Relaxed structures: Pb3Cd2S5

In Pb3Cd2S5, a fraction x of the Pb atoms was replaced by Sn. Every composition used one cell of 10 atoms with 3 of these sites, and the atoms and the lattice relaxed.

Pb3Cd2S5 (C2/m), relaxed in PBEsol (VASP):
{"group": "C2/m", "cell": {"a": 12.564, "b": 5.789, "c": 8.933, "beta": 134.07}, "sites": [["Cd", "4i", 0.2002, 0.5, 0.5999], ["Pb", "2b", 0, 0.5, 0], ["Pb", "4i", 0.0989, 0, 0.7943], ["S", "2a", 0, 0, 0], ["S", "4i", 0.0927, 0.5, 0.7698], ["S", "4i", 0.2055, 0, 0.5852]]}

SnPb2Cd2S5 (Cm), relaxed in PBEsol (VASP):
{"group": "Cm", "cell": {"a": 12.504, "b": 5.753, "c": 8.901, "beta": 134.07}, "sites": [["Cd", "2a", 0.1971, 0.5, 0.5972], ["Cd", "2a", 0.2985, 0, 0.3993], ["Pb", "2a", 0.3995, 0.5, 0.2019], ["Pb", "2a", 0.4985, 0, 0.999], ["S", "2a", 0.0026, 0, 0.9957], ["S", "2a", 0.0934, 0.5, 0.7739], ["S", "2a", 0.2063, 0, 0.5888], ["S", "2a", 0.3024, 0.5, 0.4231], ["S", "2a", 0.408, 0, 0.2315], ["Sn", "2a", 0.0938, 0, 0.7896]]}

SnPb2Cd2S5 (Cm), relaxed in HSE06 (VASP):
{"group": "Cm", "cell": {"a": 12.791, "b": 5.861, "c": 9.207, "beta": 132.84}, "sites": [["Cd", "2a", 0.1257, 0, 0.4293], ["Cd", "2a", 0.3871, 0.5, 0.5491], ["Pb", "2a", 0.0101, 0.5, 0.0389], ["Pb", "2a", 0.1893, 0.5, 0.786], ["S", "2a", 0.0352, 0, 0.0787], ["S", "2a", 0.1422, 0.5, 0.4331], ["S", "2a", 0.1465, 0, 0.724], ["S", "2a", 0.277, 0.5, 0.1772], ["S", "2a", 0.3958, 0, 0.5746], ["Sn", "2a", 0.2912, 0, 0.209]]}

Sn2PbCd2S5 (C2/m), unstable to distortion according to a learned potential, relaxed in PBEsol (VASP):
{"group": "C2/m", "cell": {"a": 12.441, "b": 5.716, "c": 8.867, "beta": 134.15}, "sites": [["Cd", "4i", 0.1988, 0.5, 0.5983], ["Pb", "2b", 0, 0.5, 0], ["S", "2a", 0, 0, 0], ["S", "4i", 0.0937, 0.5, 0.7739], ["S", "4i", 0.1987, 0, 0.5816], ["Sn", "4i", 0.0957, 0, 0.7931]]}

Sn2PbCd2S5 (C2/m), unstable to distortion according to a learned potential, relaxed in HSE06 (VASP):
{"group": "C2/m", "cell": {"a": 12.535, "b": 5.814, "c": 8.954, "beta": 133.98}, "sites": [["Cd", "4i", 0.1959, 0.5, 0.5959], ["Pb", "2b", 0, 0.5, 0], ["S", "2a", 0, 0, 0], ["S", "4i", 0.0911, 0.5, 0.7718], ["S", "4i", 0.1982, 0, 0.5787], ["Sn", "4i", 0.0911, 0, 0.7898]]}

Sn3Cd2S5 (C2/m), unstable to distortion according to a learned potential, relaxed in PBEsol (VASP):
{"group": "C2/m", "cell": {"a": 12.449, "b": 5.666, "c": 8.814, "beta": 134.44}, "sites": [["Cd", "4i", 0.1998, 0.5, 0.6003], ["S", "2a", 0, 0, 0], ["S", "4i", 0.094, 0.5, 0.7786], ["S", "4i", 0.2036, 0, 0.5899], ["Sn", "2b", 0, 0.5, 0], ["Sn", "4i", 0.0956, 0, 0.7932]]}

Sn3Cd2S5 (C2/m), unstable to distortion according to a learned potential, relaxed in HSE06 (VASP):
{"group": "C2/m", "cell": {"a": 12.535, "b": 5.769, "c": 8.894, "beta": 134.25}, "sites": [["Cd", "4i", 0.1972, 0.5, 0.5981], ["S", "2a", 0, 0, 0], ["S", "4i", 0.0913, 0.5, 0.7764], ["S", "4i", 0.2026, 0, 0.5865], ["Sn", "2b", 0, 0.5, 0], ["Sn", "4i", 0.0917, 0, 0.7908]]}
